Relaxed structures: ZnSiN2

One point defect at a time was put into ZnSiN2: Si vacancy; Cu interstitial. The perfect cell has 36 atoms. Its lattice was held, and the atoms relaxed.

A neutral Si vacancy in ZnSiN2 (P3m1), 36-atom cell, spin-polarized, relaxed in PBEsol (VASP):
{"group": "R3m", "cell": {"a": 9.132, "c": 15.632}, "sites": [["N", "3a", 0, 0, 0.0323], ["N", "3a", 0, 0, 0.2654], ["N", "3a", 0, 0, 0.6118], ["N", "9b", 0.0747, 0.5374, 0.4605], ["N", "9b", 0.0877, 0.5439, 0.8022], ["N", "9b", 0.1108, 0.5554, 0.1302], ["N", "18c", 0.0063, 0.3363, 0.6123], ["Si", "3a", 0, 0, 0.1482], ["Si", "3a", 0, 0, 0.5025], ["Si", "18c", 0.0024, 0.3382, 0.5021], ["Zn", "9b", 0.1045, 0.5523, 0.6657], ["Zn", "9b", 0.1097, 0.2194, 0.6702], ["Zn", "9b", 0.1098, 0.2196, 0.3256]]}

A neutral Cu interstitial in ZnSiN2 (P3m1), 36-atom cell, spin-polarized, relaxed in PBEsol (VASP):
37
Lattice="0 5.2724 5.2108 -4.566 2.6362 -5.2108 -4.566 -2.6362 5.2108" pbc="T T T"
Si -4.508 2.695 -2.604
N -4.439 2.895 -0.88
Si -4.114 4.655 -0.91
Zn -1.53 0.874 -0.274
Zn -4.494 0.861 -0.161
Zn -7.571 0.93 -0.082
Zn -6.19 3.456 0.084
Zn -2.725 3.108 0.251
Zn -4.759 6.631 0.251
N -3.205 5.179 0.431
N -7.575 0.619 1.888
N -4.535 0.895 1.961
N -1.466 0.911 1.989
N -5.867 3.643 2.001
N -3 3.307 2.163
N -4.724 6.294 2.163
Si -3.042 5.273 2.302
Cu -7.628 2.626 2.387
Si -6.07 -0.006 2.556
Si -3.004 0.023 2.588
Si -1.443 2.657 2.607
Si -4.569 2.629 2.686
Si -6.096 5.273 2.686
N -3.035 5.278 4.062
N -5.993 0.047 4.223
N -2.972 0.041 4.251
N -1.234 2.617 4.33
N -4.562 2.647 4.354
N -6.076 5.271 4.354
Zn -3.023 3.586 5.05
Zn -4.502 0.887 5.129
Zn -6.109 3.503 5.118
N -4.773 1.039 7.099
N -3.015 3.534 7.172
N -5.967 3.585 7.203
Si -4.562 2.655 7.767
N -4.477 2.695 9.434
